Relaxed structures: SnSi3O8

Shear strain was applied to SnSi3O8 between [100] and [010]. The strain is the decrease of the right angle between them, in hundredths of a radian. Indices refer to the conventional cell of the ordered crystal (C2/m). On the tetragonal axes of the simpler crystal in which Si and Sn aren't told apart, [010] is of the type <001> and [100] is of the type <100>. Only the atoms relaxed in the strained cells.

SnSi3O8 (C2/m), +1.5% shear strain between [100] and [010], relaxed in PBE (VASP):
{"group": "P-1", "cell": {"a": 4.399, "b": 5.154, "c": 5.225, "alpha": 66.78, "beta": 88.54, "gamma": 88.55}, "sites": [["O", "2i", 0.1505, 0.8467, 0.8454], ["O", "2i", 0.2084, 0.3414, 0.3417], ["O", "2i", 0.2958, 0.3814, 0.8235], ["O", "2i", 0.297, 0.8246, 0.3805], ["Si", "1b", 0, 0, 0.5], ["Si", "1c", 0, 0.5, 0], ["Si", "1h", 0.5, 0.5, 0.5], ["Sn", "1d", 0.5, 0, 0]]}

SnSi3O8 (C2/m), +3% shear strain between [100] and [010], relaxed in PBE (VASP):
{"group": "P-1", "cell": {"a": 4.399, "b": 5.118, "c": 5.261, "alpha": 66.77, "beta": 88.54, "gamma": 88.56}, "sites": [["O", "2i", 0.1502, 0.8475, 0.8449], ["O", "2i", 0.2082, 0.3414, 0.3421], ["O", "2i", 0.2953, 0.3819, 0.8232], ["O", "2i", 0.2979, 0.8254, 0.3803], ["Si", "1b", 0, 0, 0.5], ["Si", "1c", 0, 0.5, 0], ["Si", "1h", 0.5, 0.5, 0.5], ["Sn", "1d", 0.5, 0, 0]]}

SnSi3O8 (C2/m), +4.5% shear strain between [100] and [010], relaxed in PBE (VASP):
{"group": "P-1", "cell": {"a": 4.399, "b": 5.082, "c": 5.297, "alpha": 66.76, "beta": 88.53, "gamma": 88.56}, "sites": [["O", "2i", 0.1498, 0.8484, 0.8445], ["O", "2i", 0.2078, 0.3417, 0.3426], ["O", "2i", 0.2951, 0.3826, 0.8229], ["O", "2i", 0.2989, 0.8263, 0.38], ["Si", "1b", 0, 0, 0.5], ["Si", "1c", 0, 0.5, 0], ["Si", "1h", 0.5, 0.5, 0.5], ["Sn", "1d", 0.5, 0, 0]]}
